Relaxed structures: Cs2AgInCl6

In Cs2AgInCl6, every Ag atom was replaced by Na or Cu. Each began in the structure of Cs2AgInCl6, and the atoms and the lattice relaxed within its symmetry.

Cs2AgInCl6 (Fm-3m), relaxed in PBEsol+D4 (our DFT code):
{"group": "Fm-3m", "cell": {"a": 10.311}, "sites": [["Ag", "4a", 0, 0, 0], ["Cl", "24e", 0, 0, 0.2555], ["Cs", "8c", 0.25, 0.25, 0.25], ["In", "4b", 0, 0, 0.5]]}

Cs2AgInCl6 (Fm-3m), relaxed in B1WC (VASP):
{"group": "Fm-3m", "cell": {"a": 10.385}, "sites": [["Ag", "4a", 0, 0, 0], ["Cl", "24e", 0, 0, 0.2578], ["Cs", "8c", 0.25, 0.25, 0.25], ["In", "4b", 0, 0, 0.5]]}

Cs2AgInCl6 (Fm-3m), relaxed in HSE06 (our DFT code):
{"group": "Fm-3m", "cell": {"a": 10.605}, "sites": [["Ag", "4a", 0, 0, 0], ["Cl", "24e", 0, 0, 0.261], ["Cs", "8c", 0.25, 0.25, 0.25], ["In", "4b", 0, 0, 0.5]]}

Cs2CuInCl6 (Fm-3m), unstable to distortion according to a learned potential, relaxed in r2SCAN (our DFT code):
{"group": "Fm-3m", "cell": {"a": 10.227}, "sites": [["Cl", "24e", 0, 0, 0.2488], ["Cs", "8c", 0.25, 0.25, 0.25], ["Cu", "4a", 0, 0, 0], ["In", "4b", 0, 0, 0.5]]}

Cs2CuInCl6 (Fm-3m), unstable to distortion according to a learned potential, relaxed in HSE06 (our DFT code):
{"group": "Fm-3m", "cell": {"a": 10.326}, "sites": [["Cl", "24e", 0, 0, 0.2531], ["Cs", "8c", 0.25, 0.25, 0.25], ["Cu", "4a", 0, 0, 0], ["In", "4b", 0, 0, 0.5]]}
